Relaxed structures: HfTiNbN3

The Nb and Hf atoms of HfTiNbN3 were arranged in different patterns on the sites that they share. All patterns used one cell of 12 atoms with 4 of these sites, and the atoms and the lattice relaxed.

HfTiNbN3 (P3m1), relaxed in r2SCAN (VASP):
{"group": "P3m1", "cell": {"a": 3.106, "c": 7.626}, "sites": [["Hf", "1a", 0, 0, 0.0032], ["N", "1a", 0, 0, 0.4877], ["N", "1b", "1/3", "2/3", 0.1737], ["N", "1c", "2/3", "1/3", 0.836], ["Nb", "1b", "1/3", "2/3", 0.6593], ["Ti", "1c", "2/3", "1/3", 0.3401]]}

HfTiNbN3 (P-3m1), P-3m1 order with 33% unlike pairs, unstable to distortion according to a learned potential, relaxed in PBEsol (VASP):
{"group": "P-3m1", "cell": {"a": 3.083, "c": 15.157}, "sites": [["Hf", "2d", "1/3", "2/3", 0.6654], ["N", "2c", 0, 0, 0.2494], ["N", "2d", "1/3", "2/3", 0.42], ["N", "2d", "1/3", "2/3", 0.9236], ["Nb", "2d", "1/3", "2/3", 0.1626], ["Ti", "1a", 0, 0, 0], ["Ti", "1b", 0, 0, 0.5]]}

HfTiNbN3 (P-3m1), P-3m1 order with 0% unlike pairs, unstable to distortion according to a learned potential, relaxed in r2SCAN (VASP):
{"group": "P-3m1", "cell": {"a": 3.112, "c": 15.193}, "sites": [["Hf", "2d", "1/3", "2/3", 0.4127], ["N", "1a", 0, 0, 0], ["N", "1b", 0, 0, 0.5], ["N", "2d", "1/3", "2/3", 0.1701], ["N", "2d", "1/3", "2/3", 0.6725], ["Nb", "2d", "1/3", "2/3", 0.9131], ["Ti", "2c", 0, 0, 0.2434]]}

HfTiNbN3 (P-3m1), P-3m1 order with 0% unlike pairs, unstable to distortion according to a learned potential, relaxed in PBEsol (VASP):
{"group": "P-3m1", "cell": {"a": 3.09, "c": 15.089}, "sites": [["Hf", "2d", "1/3", "2/3", 0.4121], ["N", "1a", 0, 0, 0], ["N", "1b", 0, 0, 0.5], ["N", "2d", "1/3", "2/3", 0.1689], ["N", "2d", "1/3", "2/3", 0.6742], ["Nb", "2d", "1/3", "2/3", 0.9142], ["Ti", "2c", 0, 0, 0.2441]]}
